Relaxed structures: NbSnPtS6

In NbSnPtS6, every S atom was replaced by Se or Te. Each began in the structure of NbSnPtS6, and the atoms and the lattice relaxed within its symmetry.

NbSnPtS6 (R3), unstable to distortion according to a learned potential, relaxed in rVV10 (our DFT code):
{"group": "R3", "cell": {"a": 6.379, "c": 16.875}, "sites": [["Nb", "3a", 0, 0, 0.6825], ["Pt", "3a", 0, 0, 0.9994], ["S", "9b", 0.0222, 0.6753, 0.7484], ["S", "9b", 0.0378, 0.3338, 0.5847], ["Sn", "3a", 0, 0, 0.319]]}

NbSnPtS6 (R3), unstable to distortion according to a learned potential, relaxed in BEEF-vdW (VASP):
{"group": "R3", "cell": {"a": 6.337, "c": 18.461}, "sites": [["Nb", "3a", 0, 0, 0.3186], ["Pt", "3a", 0, 0, 0.0006], ["S", "9b", 0.0014, 0.3707, 0.7412], ["S", "9b", 0.0069, 0.6876, 0.926], ["Sn", "3a", 0, 0, 0.6795]]}

NbSnPtS6 (R3), unstable to distortion according to a learned potential, relaxed in optB88-vdW (CP2K):
{"group": "R3", "cell": {"a": 6.35, "c": 16.869}, "sites": [["Nb", "3a", 0, 0, 0.6829], ["Pt", "3a", 0, 0, 0.9996], ["S", "9b", 0.0241, 0.6767, 0.7485], ["S", "9b", 0.041, 0.3333, 0.5849], ["Sn", "3a", 0, 0, 0.3176]]}

NbSnPtSe6 (R3), unstable to distortion according to a learned potential, relaxed in rVV10 (our DFT code):
{"group": "R3", "cell": {"a": 6.684, "c": 17.596}, "sites": [["Nb", "3a", 0, 0, 0.6823], ["Pt", "3a", 0, 0, 0.9992], ["Se", "9b", 0.0016, 0.3765, 0.2487], ["Se", "9b", 0.0245, 0.678, 0.7513], ["Sn", "3a", 0, 0, 0.3183]]}

NbSnPtSe6 (R3), unstable to distortion according to a learned potential, relaxed in BEEF-vdW (VASP):
{"group": "R3", "cell": {"a": 6.639, "c": 19.4}, "sites": [["Nb", "3a", 0, 0, 0.6823], ["Pt", "3a", 0, 0, 0.9993], ["Se", "9b", 0.0014, 0.3775, 0.257], ["Se", "9b", 0.0227, 0.6751, 0.7428], ["Sn", "3a", 0, 0, 0.3188]]}

NbSnPtSe6 (R3), unstable to distortion according to a learned potential, relaxed in optB88-vdW (CP2K):
{"group": "R3", "cell": {"a": 6.652, "c": 17.864}, "sites": [["Nb", "3a", 0, 0, 0.3179], ["Pt", "3a", 0, 0, 0.0006], ["Se", "9b", 0.0124, 0.6921, 0.9165], ["Se", "9b", 0.0444, 0.3347, 0.0833], ["Sn", "3a", 0, 0, 0.6821]]}

NbSnPtTe6 (R3), unstable to distortion according to a learned potential, relaxed in rVV10 (our DFT code):
{"group": "R3", "cell": {"a": 7.355, "c": 17.602}, "sites": [["Nb", "3a", 0, 0, 0.3331], ["Pt", "3a", 0, 0, 0.0009], ["Sn", "3a", 0, 0, 0.667], ["Te", "9b", 0.0035, 0.3785, 0.7545], ["Te", "9b", 0.009, 0.6378, 0.5785]]}

NbSnPtTe6 (R3), unstable to distortion according to a learned potential, relaxed in BEEF-vdW (VASP):
{"group": "R3", "cell": {"a": 7.333, "c": 18.036}, "sites": [["Nb", "3a", 0, 0, 0.3336], ["Pt", "3a", 0, 0, 0.0006], ["Sn", "3a", 0, 0, 0.6667], ["Te", "9b", 0.0049, 0.3794, 0.7516], ["Te", "9b", 0.0081, 0.6344, 0.5814]]}

NbSnPtTe6 (R3), unstable to distortion according to a learned potential, relaxed in optB88-vdW (CP2K):
{"group": "R3", "cell": {"a": 7.332, "c": 18.037}, "sites": [["Nb", "3a", 0, 0, 0.6669], ["Pt", "3a", 0, 0, 0.9993], ["Sn", "3a", 0, 0, 0.333], ["Te", "9b", 0.0394, 0.6978, 0.7534], ["Te", "9b", 0.0461, 0.3369, 0.5802]]}

NbSnPtSe6 (R3), held on the lattice of NbSnPtS6, relaxed in r2SCAN+rVV10 (our DFT code):
{"group": "R3", "cell": {"a": 6.253, "c": 17.127}, "sites": [["Nb", "3a", 0, 0, 0.677], ["Pt", "3a", 0, 0, 0], ["Se", "9b", 0.0142, 0.6679, 0.7556], ["Se", "9b", 0.0331, 0.3363, 0.5777], ["Sn", "3a", 0, 0, 0.3229]]}

NbSnPtSe6 (R3), held on the lattice of NbSnPtS6, relaxed in rVV10 (our DFT code):
{"group": "R3", "cell": {"a": 6.379, "c": 16.884}, "sites": [["Nb", "3a", 0, 0, 0.3231], ["Pt", "3a", 0, 0, 0.0003], ["Se", "9b", 0.0069, 0.684, 0.9081], ["Se", "9b", 0.0355, 0.334, 0.0916], ["Sn", "3a", 0, 0, 0.6775]]}

NbSnPtSe6 (R3), held on the lattice of NbSnPtS6, relaxed in BEEF-vdW (VASP):
{"group": "R3", "cell": {"a": 6.337, "c": 18.466}, "sites": [["Nb", "3a", 0, 0, 0.3185], ["Pt", "3a", 0, 0, 0.0004], ["Se", "9b", 0.0004, 0.6801, 0.9155], ["Se", "9b", 0.0422, 0.3352, 0.0843], ["Sn", "3a", 0, 0, 0.6815]]}

NbSnPtSe6 (R3), held on the lattice of NbSnPtS6, relaxed in optB88-vdW (CP2K):
{"group": "R3", "cell": {"a": 6.35, "c": 16.875}, "sites": [["Nb", "3a", 0, 0, 0.3236], ["Pt", "3a", 0, 0, 0.0002], ["Se", "9b", 0.0082, 0.6851, 0.9083], ["Se", "9b", 0.0354, 0.3336, 0.0914], ["Sn", "3a", 0, 0, 0.6772]]}
